CoPt2Pd2 (I4mm)

CoPt2Pd2 was derived from CoPt2Ni2 (I4mm; itself made from Ni by substitution) by replacing Ni by Pd.

How was it computed?
Our DFT code relaxed the cell in PBEsol, with our DFT code's soft PAW datasets, plane waves to 420 eV, Gaussian smearing of 0.1 eV. That geometry also served for mBEEF (VASP). A copy was also relaxed with the hybrid HSE06 (our DFT code) and the machine-learned potential SevenNet-l3i5.

Computing times, on virtual CPUs of a shared AMD EPYC server
Method | k-points | One run
PBEsol (our DFT code) | 15×15×15 | 3.5 min on 1 CPU
mBEEF (VASP) | 15×15×15 | not given
r2SCAN (our DFT code) | 15×15×15 | 1.8 min on 2 CPUs
HSE06 (our DFT code) | 12×12×12 | 2.4 min on 16 CPUs
SevenNet-l3i5 | n/a | under 1 s on 1 CPU
PBEsol+DMFT (w2dynamics) | 14×14×14 | not given
One run is the wall time to compute the 5-atom cell from scratch, at fixed geometry with those k-points, plus any analysis of its bands, orbitals and charges, which differs between methods. DMFT's k-points and times are for primitive cells, which can have fewer atoms, and one run covers its bands and all the iterations of its loop.

HSE06 tends to make a metal's bands too wide and its moments too large, so a GGA is often nearer to measurement. mBEEF is a meta-GGA that was fitted to molecules, solids and adsorption together. The density of states is a broadened average over interpolated bands, and can be 20% or more from the value at the Fermi level itself. The spins were started parallel, and another order may lie lower.

Where are the atoms?
The crystal is tetragonal (I4mm). Its primitive cell in POSCAR format:
CoPt2Pd2
1.0
0 -2.7047 0
-2.7047 0 0
1.3524 -1.3524 -9.578
Co Pd Pt
1 2 2
Direct
0.7996 0.2004 0.4008
0.3914 0.6086 0.2171
0.6026 0.3974 0.7948
0.9974 0.0026 0.0052
0.2089 0.7911 0.5821

What does the calculation predict?
Spin moment per atom (μB): PBEsol gives 0.60, HSE06 gives 0.67, mBEEF gives 0.63
Volume per atom (Å³): PBEsol gives 14.01, HSE06 gives 14.63, SevenNet-l3i5 gives 14.65
Bulk modulus (GPa): PBEsol gives 239, SevenNet-l3i5 gives 190
Density of states at E_F (states/eV per atom): PBEsol gives 1.30, HSE06 gives 0.56, mBEEF gives 1.15
Shear modulus (GPa): PBEsol gives 91, SevenNet-l3i5 gives 60
Debye temperature from elasticity (K): PBEsol gives 333, SevenNet-l3i5 gives 274

It has no band gap in PBEsol, and the states at the Fermi level are mainly Pt d, Pd d and Co d. It has none in HSE06 either. Dynamical mean-field theory (PBEsol+DMFT in w2dynamics; U = 7.3 eV and J = 0.88 eV on Co d; U = 5.1 eV and J = 0.7 eV on Pd d) describes the paramagnet at 600 K. Such results depend on U and J. The paramagnet is a metal whose quasiparticles are damped, so its mass enhancement is rough. It has a mass enhancement of 2.8 and unscreened d moments of up to 1.7 μB.

What is known of its stability?
At 0 K, PBEsol finds no imaginary vibration at the zone centre, though SevenNet-l3i5 finds it unstable, with imaginary vibration in a supercell of 80 atoms (down to 61i cm⁻¹).